Monoclinic Na2TaNbO6 from first principles

This crystal was derived from Li2TaNbO6 (C2; itself made from LiNbO3 by substitution) by replacing Li by Na.

The geometry is from PBE (VASP, 520 eV cutoff) under symmetry constraints. Single-point runs followed with the hybrid HSE06@PBE (GPAW). Values from the machine-learned potential SevenNet-l3i5 follow a separate relaxation.

Computing times, on virtual CPUs of a shared server
Method | k-points | One run
PBE (VASP) | 6×6×5 | not given
HSE06@PBE (GPAW) | 3×3×3 | 2.3 min on 4 CPUs
SevenNet-l3i5 | n/a | under 1 s on 1 CPU
One run is the wall time to compute the 10-atom cell from scratch, at fixed geometry with those k-points, plus any analysis of its bands, orbitals and charges, which differs between methods.

The crystal is monoclinic (C2). Its primitive cell in POSCAR format:
Na2TaNbO6
1.0
-4.8629 2.6033 0.0428
4.8629 2.6033 0.0428
0 -1.0437 -5.5407
Na O Nb Ta
2 6 1 1
Direct
0.354 0.646 0.5
0.6469 0.3531 0.5
0.8236 0.8237 0.8074
0.1763 0.1764 0.1926
0.0375 0.4536 0.7898
0.5464 0.9625 0.2102
0.9618 0.5459 0.2117
0.4541 0.0382 0.7883
0.8402 0.1598 0
0.1593 0.8407 0

Ta has 6 O at 1.98 to 2.05 Å; Nb has 6 O at 1.97 to 2.05 Å.

Band gap (eV): PBE gives 3.86, HSE06@PBE gives 5.83
Formation energy (eV/atom): PBE gives −2.562, SevenNet-l3i5 gives −2.496
Volume per atom (Å³): PBE gives 13.99, SevenNet-l3i5 gives 14.08
Bulk modulus (GPa): SevenNet-l3i5 gives 68
Harmonic-mean hole mass (m_e): PBE gives 2.48

In PBE the gap is indirect; the valence edge is mainly O p; the conduction edge is mainly Nb d.

At 0 K, SevenNet-l3i5 finds no imaginary vibration in a supercell of 80 atoms.